NaO3 (P21)

This crystal was built from RbO3 (P21) by replacing Rb by Na.

r2SCAN: meta-GGA DFT (our DFT code), gave the structure
HSE06: hybrid DFT (our DFT code), relaxed for itself
PBEsol: plane-wave DFT (our DFT code), relaxed for itself

Computing times, on virtual CPUs of a shared AMD EPYC server
Method | k-points | One run
r2SCAN (our DFT code) | 11×8×8 | 2.1 min on 1 CPU
PBEsol (our DFT code) | 11×8×8 | 86 s on 1 CPU
MS1 (VASP) | 11×8×8 | not given
r2SCAN+rVV10 (our DFT code) | 11×8×8 | 75 s on 1 CPU
HSE06 (our DFT code) | 10×8×8 | 62 s on 8 CPUs
One run is the wall time to compute the 8-atom cell from scratch, at fixed geometry with those k-points, plus any analysis of its bands, orbitals and charges, which differs between methods.

An atom moved by 1.0 Å as the cell relaxed, so its bonds may not be those that it was built with. The cell's proportions changed by 50% as it relaxed. HSE06 tends to make a metal's bands too wide and its moments too large, so a GGA is often nearer to measurement. The density of states is a broadened average over interpolated bands, and can be 20% or more from the value at the Fermi level itself.

Formation energy (eV/atom): r2SCAN gives −0.507, HSE06 gives −0.312, PBEsol gives −0.562
Volume per atom (Å³): r2SCAN gives 12.97, HSE06 gives 13.56, PBEsol gives 13.43
Bulk modulus (GPa): PBEsol gives 22
Density of states at E_F (states/eV per atom): r2SCAN gives 1.14, HSE06 gives 0.50, PBEsol gives 1.16
Shear modulus (GPa): PBEsol gives 5
Debye temperature from elasticity (K): PBEsol gives 215

It has no band gap in r2SCAN, and the states at the Fermi level are mainly O p. It has none in HSE06 either. The machine-learned potential MACE-MPA-0 disagrees on the volume per atom, giving 14.95 Å³.

At 0 K, r2SCAN finds no imaginary vibration at the zone centre, though HSE06 finds it unstable, with imaginary vibration at the zone centre (down to 363i cm⁻¹).

The crystal is monoclinic (P21). Its primitive cell in fractional coordinates:
a, b, c = 4.343, 4.082, 6.145 Å; α, β, γ = 90°, 107.72°, 90°
O 0.126 0.9763 0.3692
O 0.874 0.4763 0.6308
O 0.6771 0.7561 0.8709
O 0.3229 0.2561 0.1291
O 0.3666 0.0015 0.276
O 0.6334 0.5015 0.724
Na 0.8491 0.4809 0.235
Na 0.1509 0.9809 0.765